Relaxed structures: Rb2AgCuBr4Cl2

In Rb2AgCuBr4Cl2, one Cl atom in 8 was replaced by O, S or Te. All runs used one cell of 40 atoms, in which the atoms and the lattice relaxed.

Rb2AgCuBr4Cl2 (I4/mmm), relaxed in PBEsol:
{"group": "I4/mmm", "cell": {"a": 7.337, "c": 10.146}, "sites": [["Ag", "2a", 0, 0, 0], ["Br", "8h", 0.232, 0.232, 0.5], ["Cl", "4e", 0, 0, 0.2357], ["Cu", "2b", 0, 0, 0.5], ["Rb", "4d", 0, 0.5, 0.25]]}

O substituting for Cl in Rb2AgCuBr4Cl2 (I4/mmm), 1 in 8, spin-polarized, relaxed in PBEsol:
{"group": "I4mm", "cell": {"a": 10.364, "c": 20.108}, "sites": [["Ag", "2a", 0, 0, 0.0188], ["Ag", "2a", 0, 0, 0.4995], ["Ag", "4b", 0, 0.5, 0.2494], ["Br", "8d", 0, 0.2294, 0.7544], ["Br", "8d", 0, 0.2358, 0.2419], ["Br", "8d", 0, 0.2667, 0.0029], ["Br", "8d", 0, 0.2693, 0.5001], ["Cl", "2a", 0, 0, 0.3819], ["Cl", "2a", 0, 0, 0.6183], ["Cl", "2a", 0, 0, 0.8999], ["Cl", "4b", 0, 0.5, 0.1311], ["Cl", "4b", 0, 0.5, 0.3678], ["Cu", "2a", 0, 0, 0.2085], ["Cu", "2a", 0, 0, 0.7513], ["Cu", "4b", 0, 0.5, 0.0045], ["O", "2a", 0, 0, 0.118], ["Rb", "8c", 0.2443, 0.2443, 0.625], ["Rb", "8c", 0.2461, 0.2461, 0.3752]]}

S substituting for Cl in Rb2AgCuBr4Cl2 (I4/mmm), 1 in 8, spin-polarized, relaxed in PBEsol:
{"group": "I4mm", "cell": {"a": 10.445, "c": 19.777}, "sites": [["Ag", "2a", 0, 0, 0.0111], ["Ag", "2a", 0, 0, 0.4931], ["Ag", "4b", 0, 0.5, 0.2501], ["Br", "8d", 0, 0.2302, 0.7518], ["Br", "8d", 0, 0.2418, 0.2429], ["Br", "8d", 0, 0.2639, 0.0056], ["Br", "8d", 0, 0.2666, 0.4973], ["Cl", "2a", 0, 0, 0.3691], ["Cl", "2a", 0, 0, 0.6159], ["Cl", "2a", 0, 0, 0.8878], ["Cl", "4b", 0, 0.5, 0.1287], ["Cl", "4b", 0, 0.5, 0.3717], ["Cu", "2a", 0, 0, 0.2471], ["Cu", "2a", 0, 0, 0.7523], ["Cu", "4b", 0, 0.5, 0.0006], ["Rb", "8c", 0.239, 0.239, 0.6237], ["Rb", "8c", 0.246, 0.246, 0.8762], ["S", "2a", 0, 0, 0.1311]]}

Te substituting for Cl in Rb2AgCuBr4Cl2 (I4/mmm), 1 in 8, spin-polarized, relaxed in PBEsol:
{"group": "I4mm", "cell": {"a": 10.414, "c": 21.928}, "sites": [["Ag", "2a", 0, 0, 0.4962], ["Ag", "2a", 0, 0, 0.9689], ["Ag", "4b", 0, 0.5, 0.2499], ["Br", "8d", 0, 0.2279, 0.237], ["Br", "8d", 0, 0.2312, 0.7467], ["Br", "8d", 0, 0.248, 0.0396], ["Br", "8d", 0, 0.2863, 0.4995], ["Cl", "2a", 0, 0, 0.3847], ["Cl", "2a", 0, 0, 0.6087], ["Cl", "2a", 0, 0, 0.8646], ["Cl", "4b", 0, 0.5, 0.14], ["Cl", "4b", 0, 0.5, 0.3585], ["Cu", "2a", 0, 0, 0.2431], ["Cu", "2a", 0, 0, 0.7471], ["Cu", "4b", 0, 0.5, 0.0312], ["Rb", "8c", 0.2177, 0.2177, 0.6281], ["Rb", "8c", 0.2341, 0.2341, 0.3594], ["Te", "2a", 0, 0, 0.0861]]}
